Magnetic moments of Ba3SrV2O9 (P63/mmc)

The starting structure is that of Ba3SrTa2O9 (P63/mmc), with Ta replaced by V.

VASP relaxed the atoms and the lattice in PBE+U, with PBE PAW potentials (O, V_pv, Sr_sv, Ba_sv_GW), a 520 eV cutoff, Gaussian smearing of 0.05 eV, U = 3.25 eV on V d and 5×5×2 k-points along the computed cell's own vectors. r2SCAN was run once at that geometry, with no U, from the same starting spins. The spins are collinear and spin–orbit coupling is left out, so no moment has an orbital part. An atom's moment is the part within a sphere round it, so the atoms' moments needn't add up to the cell's.

Computing times, on virtual CPUs of a shared Intel Xeon server
Method | k-points | Work | Runs | Total CPU time
PBE+U (VASP) | 5×5×2 | 1 cell of 30 atoms, relaxed | 4 | 6 h
r2SCAN (VASP) | 5×5×2 | 1 cell of 30 atoms, fixed geometry | 1 | 2.2 h
A total includes any relaxation, mostly from another method's geometry, and further runs for band edges, spin states, other properties or references, whose cells and meshes can differ.

The PBE+U formation energy is against the pure elements, each relaxed by the same method but with no U on V. It includes the fitted corrections of Wang et al. (2021) that the Materials Project uses: −0.687 eV for each O and −1.700 eV for each V. In a test on known compounds, such values lay typically 0.05 eV per atom from measured enthalpies, and over 0.18 in one case of ten. It doesn't show whether the crystal is stable against other compounds.

The crystal is hexagonal, P63/mmc (No. 194), with a = 5.899 Å, c = 15.607 Å. These and the sites are of the conventional cell, and the computed one has 30 atoms.

Element | Site | Position | Spin moment in PBE+U (μB) | Spin moment in r2SCAN (μB)
O | 6h | 0.0378, 0.5189, 1/4 | 0.00 | 0.00
O | 12k | 0.1788, 0.3575, 0.1042 | 0.00 | 0.00
V | 4f | 1/3, 2/3, 0.1582 | 0.00 | 0.00
Sr | 2a | 0, 0, 0 | 0.00 | 0.00
Ba | 2b | 0, 0, 1/4 | 0.00 | 0.00
Ba | 4f | 2/3, 1/3, 0.1257 | 0.00 | 0.00

Net spin moment of the 30-atom cell: PBE+U gives 0.00 μB, r2SCAN gives 0.00 μB
Formation energy: PBE+U gives −2.963 eV/atom
Volume: PBE+U gives 15.68 Å³ per atom

In PBE+U the state given has no atom with a moment of 0.1 μB or more, and a gap at the computed k-points. Its spins started with sizes of 3 μB on V. The crystal was first relaxed from a start with parallel spins, and two other patterns of signs were then tried at that geometry. Both ended with much the same moments as the first. An order that wasn't tried may lie lower. The relaxation kept the symmetry of the atoms and their starting spins. Any distortions of under 0.02 Å were then averaged out.